Relaxed structures: In2PAs

In In2PAs, every P atom was replaced by N or Sb. Each began in the structure of In2PAs, and the atoms and the lattice relaxed within its symmetry.

In2NAs (P-4m2), relaxed in PBE (VASP):
{"group": "P-4m2", "cell": {"a": 3.972, "c": 5.602}, "sites": [["As", "1b", 0.5, 0.5, 0], ["In", "2g", 0, 0.5, 0.2996], ["N", "1d", 0, 0, 0.5]]}
